Crystal record: SrPbAsI (R3m)

The starting structure is that of PbSe (Fm-3m), with Se replaced by equal parts of As and I and half of the Pb replaced by Sr in one ordered arrangement.

rev-vdW-DF2: plane-wave DFT (Quantum ESPRESSO), gave the structure
r2SCANh: hybrid DFT (VASP), at the rev-vdW-DF2 geometry
GLLB-SC: DFT with a model potential (GPAW), at the rev-vdW-DF2 geometry

Computing times, on virtual CPUs of a shared server
Method | k-points | One run
rev-vdW-DF2 (Quantum ESPRESSO) | 8×8×8 | 2.9 min on 4 CPUs
GLLB-SC (GPAW) | 8×8×8 | not given
r2SCANh (VASP) | 5×5×5 | not given
One run is the wall time to compute the 4-atom cell from scratch, at fixed geometry with those k-points, plus any analysis of its bands, orbitals and charges, which differs between methods.

The r2SCANh k-mesh misses a band edge, which was reached by a step of 0.20 eV along the rev-vdW-DF2 bands. Spin-orbit coupling is left out of the properties listed below, though the crystal holds I and Pb. The formation energy's elemental references include the I2 molecule. In rev-vdW-DF2, the valence edge lies off the points of symmetry and was only roughly located, which at times puts the hole mass 10% or more off.

Band gap (eV): rev-vdW-DF2 gives 1.40, r2SCANh gives 1.99, GLLB-SC gives 2.36
Formation energy (eV/atom): rev-vdW-DF2 gives −1.118
Volume per atom (Å³): rev-vdW-DF2 gives 34.61
Harmonic-mean electron mass (m_e): rev-vdW-DF2 gives 0.368, GLLB-SC gives 0.373
Harmonic-mean hole mass (m_e): rev-vdW-DF2 gives 0.64, GLLB-SC gives 0.74

In rev-vdW-DF2 the gap is indirect.

Trigonal, R3m (No. 160, hexagonal axes), with a = 4.425 Å, c = 24.489 Å
As 3a (0, 0, 0.2506)
Sr 3a (0, 0, 0.5127)
I 3a (0, 0, 0.7596)
Pb 3a (0, 0, 0.9771)

Sr has 3 As at 3.09 and 3 I at 3.32 Å.